Relaxed structures: MgO

Films of MgO with (10-10) faces were cut to different thicknesses. Each has the bulk's composition, and bare surfaces. The in-plane lattice was held at the bulk's, and all atoms relaxed.

The (10-10) surface of MgO (P63mc), 17.2 Å film, relaxed in PBEsol (VASP):
24
Lattice="3.3009 0 0 0 5.0158 0 0 0 28.2455" pbc="T T F"
O 1.65 3.027 6.565
Mg 1.65 4.908 6.709
Mg 0 2.502 7.409
O 0 0.515 7.464
O 0 3.012 9.36
Mg 0 4.994 9.391
O 1.65 0.503 10.316
Mg 1.65 2.498 10.299
O 1.65 3.009 12.213
Mg 1.65 5.001 12.223
O 0 0.501 13.173
Mg 0 2.494 13.165
O 0 3.009 15.073
Mg 0 5.002 15.08
O 1.65 0.501 16.032
Mg 1.65 2.493 16.022
O 1.65 3.011 17.93
Mg 1.65 5.006 17.947
O 0 0.504 18.886
Mg 0 2.487 18.855
O 0 3.023 20.781
Mg 0 5.01 20.836
Mg 1.65 2.4 21.536
O 1.65 0.519 21.68
